Relaxed structures: Nb3Ir

In Nb3Ir, one Ir atom in 8 was replaced by Li, Zn or Ga. All runs used one cell of 32 atoms, in which the atoms and the lattice relaxed.

Li substituting for Ir in Nb3Ir (Pm-3n), 1 in 8, relaxed in r2SCAN:
{"group": "Im-3", "cell": {"a": 10.3}, "sites": [["Ir", "6b", 0, 0, 0.5], ["Ir", "8c", 0.25, 0.25, 0.25], ["Li", "2a", 0, 0, 0], ["Nb", "24g", 0, 0.1261, 0.2514], ["Nb", "24g", 0, 0.3752, 0.2509]]}

Li substituting for Ir in Nb3Ir (Pm-3n), 1 in 8, relaxed in PBEsol:
{"group": "Im-3", "cell": {"a": 10.224}, "sites": [["Ir", "6b", 0, 0, 0.5], ["Ir", "8c", 0.25, 0.25, 0.25], ["Li", "2a", 0, 0, 0], ["Nb", "24g", 0, 0.126, 0.2514], ["Nb", "24g", 0, 0.3751, 0.2509]]}

Li substituting for Ir in Nb3Ir (Pm-3n), 1 in 8, relaxed in r2SCAN+SOC:
{"group": "Im-3", "cell": {"a": 10.301}, "sites": [["Ir", "6b", 0, 0, 0.5], ["Ir", "8c", 0.25, 0.25, 0.25], ["Li", "2a", 0, 0, 0], ["Nb", "24g", 0, 0.1261, 0.2516], ["Nb", "24g", 0, 0.3752, 0.2509]]}

Li substituting for Ir in Nb3Ir (Pm-3n), 1 in 8, relaxed in HISS:
{"group": "Im-3", "cell": {"a": 10.243}, "sites": [["Ir", "6b", 0, 0, 0.5], ["Ir", "8c", 0.25, 0.25, 0.25], ["Li", "2a", 0, 0, 0], ["Nb", "24g", 0, 0.1261, 0.2522], ["Nb", "24g", 0, 0.3753, 0.2509]]}

Li substituting for Ir in Nb3Ir (Pm-3n), 1 in 8, relaxed in HSE06:
{"group": "Im-3", "cell": {"a": 10.256}, "sites": [["Ir", "6b", 0, 0, 0.5], ["Ir", "8c", 0.25, 0.25, 0.25], ["Li", "2a", 0, 0, 0], ["Nb", "24g", 0, 0.1261, 0.2516], ["Nb", "24g", 0, 0.3753, 0.2509]]}

Zn substituting for Ir in Nb3Ir (Pm-3n), 1 in 8, relaxed in r2SCAN:
{"group": "Im-3", "cell": {"a": 10.297}, "sites": [["Ir", "6b", 0, 0, 0.5], ["Ir", "8c", 0.25, 0.25, 0.25], ["Nb", "24g", 0, 0.1263, 0.25], ["Nb", "24g", 0, 0.3755, 0.251], ["Zn", "2a", 0, 0, 0]]}

Zn substituting for Ir in Nb3Ir (Pm-3n), 1 in 8, relaxed in PBEsol:
{"group": "Im-3", "cell": {"a": 10.222}, "sites": [["Ir", "6b", 0, 0, 0.5], ["Ir", "8c", 0.25, 0.25, 0.25], ["Nb", "24g", 0, 0.1262, 0.2502], ["Nb", "24g", 0, 0.3754, 0.251], ["Zn", "2a", 0, 0, 0]]}

Zn substituting for Ir in Nb3Ir (Pm-3n), 1 in 8, relaxed in r2SCAN+SOC:
{"group": "Im-3", "cell": {"a": 10.298}, "sites": [["Ir", "6b", 0, 0, 0.5], ["Ir", "8c", 0.25, 0.25, 0.25], ["Nb", "24g", 0, 0.1262, 0.2502], ["Nb", "24g", 0, 0.3755, 0.2509], ["Zn", "2a", 0, 0, 0]]}

Zn substituting for Ir in Nb3Ir (Pm-3n), 1 in 8, relaxed in HISS:
{"group": "Im-3", "cell": {"a": 10.242}, "sites": [["Ir", "6b", 0, 0, 0.5], ["Ir", "8c", 0.25, 0.25, 0.25], ["Nb", "24g", 0, 0.1265, 0.2507], ["Nb", "24g", 0, 0.3756, 0.2509], ["Zn", "2a", 0, 0, 0]]}

Zn substituting for Ir in Nb3Ir (Pm-3n), 1 in 8, relaxed in HSE06:
{"group": "Im-3", "cell": {"a": 10.256}, "sites": [["Ir", "6b", 0, 0, 0.5], ["Ir", "8c", 0.25, 0.25, 0.25], ["Nb", "24g", 0, 0.1264, 0.2504], ["Nb", "24g", 0, 0.3756, 0.251], ["Zn", "2a", 0, 0, 0]]}

Ga substituting for Ir in Nb3Ir (Pm-3n), 1 in 8, relaxed in r2SCAN:
{"group": "Im-3", "cell": {"a": 10.298}, "sites": [["Ga", "2a", 0, 0, 0], ["Ir", "6b", 0, 0, 0.5], ["Ir", "8c", 0.25, 0.25, 0.25], ["Nb", "24g", 0, 0.1268, 0.2488], ["Nb", "24g", 0, 0.3759, 0.251]]}

Ga substituting for Ir in Nb3Ir (Pm-3n), 1 in 8, relaxed in PBEsol:
{"group": "Im-3", "cell": {"a": 10.223}, "sites": [["Ga", "2a", 0, 0, 0], ["Ir", "6b", 0, 0, 0.5], ["Ir", "8c", 0.25, 0.25, 0.25], ["Nb", "24g", 0, 0.1267, 0.2492], ["Nb", "24g", 0, 0.3757, 0.2511]]}

Ga substituting for Ir in Nb3Ir (Pm-3n), 1 in 8, relaxed in r2SCAN+SOC:
{"group": "Im-3", "cell": {"a": 10.299}, "sites": [["Ga", "2a", 0, 0, 0], ["Ir", "6b", 0, 0, 0.5], ["Ir", "8c", 0.25, 0.25, 0.25], ["Nb", "24g", 0, 0.1268, 0.249], ["Nb", "24g", 0, 0.3758, 0.251]]}

Ga substituting for Ir in Nb3Ir (Pm-3n), 1 in 8, relaxed in HISS:
{"group": "Im-3", "cell": {"a": 10.24}, "sites": [["Ga", "2a", 0, 0, 0], ["Ir", "6b", 0, 0, 0.5], ["Ir", "8c", 0.25, 0.25, 0.25], ["Nb", "24g", 0, 0.1271, 0.249], ["Nb", "24g", 0, 0.3762, 0.2509]]}

Ga substituting for Ir in Nb3Ir (Pm-3n), 1 in 8, relaxed in HSE06:
{"group": "Im-3", "cell": {"a": 10.256}, "sites": [["Ga", "2a", 0, 0, 0], ["Ir", "6b", 0, 0, 0.5], ["Ir", "8c", 0.25, 0.25, 0.25], ["Nb", "24g", 0, 0.127, 0.2487], ["Nb", "24g", 0, 0.3761, 0.251]]}
